Relaxed structures: ZrTe

Biaxial strain was applied to ZrTe in the (0001) plane. Positive strain is tensile. The atoms and the rest of the lattice relaxed, so that the only stress is the imposed one.

ZrTe (P-6m2), relaxed in PBE (GPAW):
{"group": "P-6m2", "cell": {"a": 3.785, "c": 3.88}, "sites": [["Te", "1b", 0, 0, 0.5], ["Zr", "1e", "2/3", "1/3", 0]]}

ZrTe (P-6m2), -0.75% biaxial strain in the (0001) plane, relaxed in PBE (GPAW):
{"group": "P-6m2", "cell": {"a": 3.757, "c": 3.905}, "sites": [["Te", "1b", 0, 0, 0.5], ["Zr", "1e", "2/3", "1/3", 0]]}

ZrTe (P-6m2), +0.75% biaxial strain in the (0001) plane, relaxed in PBE (GPAW):
{"group": "P-6m2", "cell": {"a": 3.814, "c": 3.855}, "sites": [["Te", "1b", 0, 0, 0.5], ["Zr", "1e", "2/3", "1/3", 0]]}

ZrTe (P-6m2), +1.5% biaxial strain in the (0001) plane, relaxed in PBE (GPAW):
{"group": "P-6m2", "cell": {"a": 3.842, "c": 3.831}, "sites": [["Te", "1b", 0, 0, 0.5], ["Zr", "1e", "2/3", "1/3", 0]]}

ZrTe (P-6m2), +1.5% biaxial strain in the (0001) plane, other dimensions held, relaxed in PBE (GPAW):
{"group": "P-6m2", "cell": {"a": 3.842, "c": 3.88}, "sites": [["Te", "1b", 0, 0, 0.5], ["Zr", "1e", "2/3", "1/3", 0]]}
